Relaxed structures: CrPd2O6

In CrPd2O6, the spins of the Cr atoms were started parallel, alternating in sign from one plane of Cr to the next, or absent. Indices refer to the conventional cell of the ordered crystal (C2/m). On the hexagonal axes of the simpler crystal in which Cr and Pd aren't told apart, (010) is of the type {11-20}. The atoms, the lattice and the sizes of the moments relaxed in each state.

CrPd2O6 (C2/m), spins ferromagnetic, relaxed in r2SCAN+rVV10 (VASP):
{"group": "C2/m", "cell": {"a": 12.231, "b": 2.988, "c": 5.509, "beta": 95.44}, "sites": [["Cr", "2a", 0, 0, 0], ["O", "4i", 0.0037, 0.5, 0.2239], ["O", "4i", 0.1571, 0, 0.0886], ["O", "4i", 0.172, 0, 0.5743], ["Pd", "4i", 0.165, 0.5, 0.3308]]}

CrPd2O6 (C2/m), spins ferromagnetic, relaxed in rev-vdW-DF2 (VASP):
{"group": "C2/m", "cell": {"a": 12.355, "b": 3.005, "c": 5.583, "beta": 96.25}, "sites": [["Cr", "2a", 0, 0, 0], ["O", "4i", 0.0032, 0.5, 0.2201], ["O", "4i", 0.1546, 0, 0.0887], ["O", "4i", 0.1728, 0, 0.5728], ["Pd", "4i", 0.1646, 0.5, 0.3306]]}

CrPd2O6 (C2/m), spins alternating (001) planes, relaxed in r2SCAN+rVV10 (VASP):
{"group": "C2/m", "cell": {"a": 12.233, "b": 2.987, "c": 5.513, "beta": 95.49}, "sites": [["Cr", "2a", 0, 0, 0], ["O", "4i", 0.0037, 0.5, 0.2235], ["O", "4i", 0.1572, 0, 0.0886], ["O", "4i", 0.172, 0, 0.5741], ["Pd", "4i", 0.165, 0.5, 0.3306]]}

CrPd2O6 (C2/m), spins alternating (001) planes, relaxed in rev-vdW-DF2 (VASP):
{"group": "C2/m", "cell": {"a": 12.372, "b": 3.0, "c": 5.587, "beta": 96.29}, "sites": [["Cr", "2a", 0, 0, 0], ["O", "4i", 0.0034, 0.5, 0.2204], ["O", "4i", 0.1548, 0, 0.0885], ["O", "4i", 0.1729, 0, 0.5729], ["Pd", "4i", 0.1646, 0.5, 0.3304]]}

CrPd2O6 (C2/m), spins alternating (010) planes, relaxed in r2SCAN+rVV10 (VASP):
{"group": "C2/m", "cell": {"a": 12.237, "b": 2.987, "c": 5.509, "beta": 95.48}, "sites": [["Cr", "2a", 0, 0, 0], ["O", "4i", 0.0037, 0.5, 0.2237], ["O", "4i", 0.1571, 0, 0.0885], ["O", "4i", 0.1721, 0, 0.5743], ["Pd", "4i", 0.1649, 0.5, 0.3307]]}

CrPd2O6 (C2/m), spins alternating (010) planes, relaxed in rev-vdW-DF2 (VASP):
{"group": "C2/m", "cell": {"a": 12.385, "b": 3.0, "c": 5.579, "beta": 96.29}, "sites": [["Cr", "2a", 0, 0, 0], ["O", "4i", 0.0035, 0.5, 0.2208], ["O", "4i", 0.1546, 0, 0.0883], ["O", "4i", 0.1731, 0, 0.5733], ["Pd", "4i", 0.1646, 0.5, 0.3305]]}

CrPd2O6 (started in C2/m), spins alternating (110) planes, relaxed in r2SCAN+rVV10 (VASP):
{"group": "P-1", "cell": {"a": 2.977, "b": 5.518, "c": 6.314, "alpha": 95.49, "beta": 103.63, "gamma": 90.03}, "sites": [["Cr", "1a", 0, 0, 0], ["O", "2i", 0.1562, 0.0878, 0.3131], ["O", "2i", 0.1725, 0.5742, 0.3449], ["O", "2i", 0.4964, 0.7737, 0.9921], ["Pd", "2i", 0.3352, 0.6698, 0.6701]]}

CrPd2O6 (started in C2/m), spins alternating (110) planes, relaxed in rev-vdW-DF2 (VASP):
{"group": "P-1", "cell": {"a": 2.992, "b": 5.587, "c": 6.374, "alpha": 96.13, "beta": 103.54, "gamma": 90.05}, "sites": [["Cr", "1a", 0, 0, 0], ["O", "2i", 0.1538, 0.0877, 0.3085], ["O", "2i", 0.1734, 0.5734, 0.3463], ["O", "2i", 0.4966, 0.7773, 0.9929], ["Pd", "2i", 0.3354, 0.6699, 0.6707]]}

CrPd2O6 (C2/m), no spin, relaxed in r2SCAN+rVV10 (VASP):
{"group": "C2/m", "cell": {"a": 12.14, "b": 3.007, "c": 5.512, "beta": 95.74}, "sites": [["Cr", "2a", 0, 0, 0], ["O", "4i", 0.0009, 0.5, 0.2157], ["O", "4i", 0.1538, 0, 0.0849], ["O", "4i", 0.172, 0, 0.5732], ["Pd", "4i", 0.1648, 0.5, 0.3293]]}

CrPd2O6 (C2/m), no spin, relaxed in rev-vdW-DF2 (VASP):
{"group": "C2/m", "cell": {"a": 12.265, "b": 3.024, "c": 5.59, "beta": 96.34}, "sites": [["Cr", "2a", 0, 0, 0], ["O", "4i", 0.0012, 0.5, 0.2131], ["O", "4i", 0.152, 0, 0.0855], ["O", "4i", 0.1727, 0, 0.5719], ["Pd", "4i", 0.1646, 0.5, 0.3294]]}
